FeCoNi2Si8 (Cm)

FeCoNi2Si8 was built from RuCoNi2Si8 (Cm; itself made from CoSi2 by substitution) by replacing Ru by Fe.

Method
The geometry is from PBE (VASP, 450 eV cutoff) under symmetry constraints. Values from the machine-learned potential SevenNet-0 follow a separate relaxation.

Computing times, on virtual CPUs of a shared server
Method | k-points | One run
PBE (VASP) | 8×8×5 | 2.2 min on 6 CPUs
SevenNet-0 | n/a | under 1 s on 1 CPU
One run is the wall time to compute the 12-atom cell from scratch, at fixed geometry with those k-points, plus any analysis of its bands, orbitals and charges, which differs between methods.

The density of states is a broadened average over interpolated bands, and can be 20% or more from the value at the Fermi level itself. The properties listed below are for a state with no moment on Co, Fe or Ni.

Properties
Formation energy (eV/atom): PBE gives −0.412, SevenNet-0 gives −0.427
Volume per atom (Å³): PBE gives 13.02, SevenNet-0 gives 13.14
Bulk modulus (GPa): SevenNet-0 gives 144
Density of states within 0.4 eV of E_F (states/eV per atom): PBE gives 0.31

It has no band gap in PBE. The tight-binding model GFN1-xTB disagrees on the volume per atom, giving 14.29 Å³.

Stability
At 0 K, SevenNet-0 finds no imaginary vibration at the zone centre.

Structure
{"space_group": "Cm (No. 8)", "abc_angstrom": [12.628, 3.812, 6.595], "angles": [90, 100.1, 90], "sites": [["Si", "2a", 0.5628, 0, 0.1857], ["Si", "2a", 0.1879, 0, 0.0563], ["Si", "2a", 0.813, 0, 0.9296], ["Si", "2a", 0.4367, 0, 0.8183], ["Si", "2a", 0.0631, 0, 0.6932], ["Si", "2a", 0.6879, 0, 0.5668], ["Si", "2a", 0.3109, 0, 0.4401], ["Si", "2a", 0.9376, 0, 0.3102], ["Co", "2a", 0.0011, 0, 0.005], ["Ni", "2a", 0.4988, 0, 0.4993], ["Ni", "2a", 0.7505, 0, 0.2489], ["Fe", "2a", 0.2496, 0, 0.7468]]}